Relaxed structures: CoNi4Si10

Biaxial strain was applied to CoNi4Si10 in the (010) plane. Positive strain is tensile. The atoms and the rest of the lattice relaxed, so that the only stress is the imposed one.

CoNi4Si10 (Immm), -1% biaxial strain in the (010) plane, relaxed in PBEsol:
{"group": "Immm", "cell": {"a": 3.759, "b": 5.421, "c": 18.773}, "sites": [["Co", "2c", 0, 0, 0.5], ["Ni", "4i", 0, 0, 0.1004], ["Ni", "4i", 0, 0, 0.2995], ["Si", "4g", 0, 0.2535, 0], ["Si", "8l", 0, 0.248, 0.4014], ["Si", "8l", 0, 0.2506, 0.1994]]}

CoNi4Si10 (Immm), +1% biaxial strain in the (010) plane, relaxed in PBEsol:
{"group": "Immm", "cell": {"a": 3.835, "b": 5.287, "c": 19.152}, "sites": [["Co", "2c", 0, 0, 0.5], ["Ni", "4i", 0, 0, 0.1006], ["Ni", "4i", 0, 0, 0.2997], ["Si", "4g", 0, 0.2526, 0], ["Si", "8l", 0, 0.2486, 0.4015], ["Si", "8l", 0, 0.2509, 0.1995]]}

CoNi4Si10 (Immm), +2% biaxial strain in the (010) plane, relaxed in PBEsol:
{"group": "Immm", "cell": {"a": 3.872, "b": 5.222, "c": 19.342}, "sites": [["Co", "2c", 0, 0, 0.5], ["Ni", "4i", 0, 0, 0.1007], ["Ni", "4i", 0, 0, 0.2999], ["Si", "4g", 0, 0.2523, 0], ["Si", "8l", 0, 0.2487, 0.4016], ["Si", "8l", 0, 0.2509, 0.1996]]}

CoNi4Si10 (Immm), +2% biaxial strain in the (010) plane, other dimensions held, relaxed in PBEsol:
{"group": "Immm", "cell": {"a": 3.872, "b": 5.352, "c": 19.342}, "sites": [["Co", "2c", 0, 0, 0.5], ["Ni", "4i", 0, 0, 0.1006], ["Ni", "4i", 0, 0, 0.2997], ["Si", "4g", 0, 0.253, 0], ["Si", "8l", 0, 0.2485, 0.4016], ["Si", "8l", 0, 0.2509, 0.1995]]}
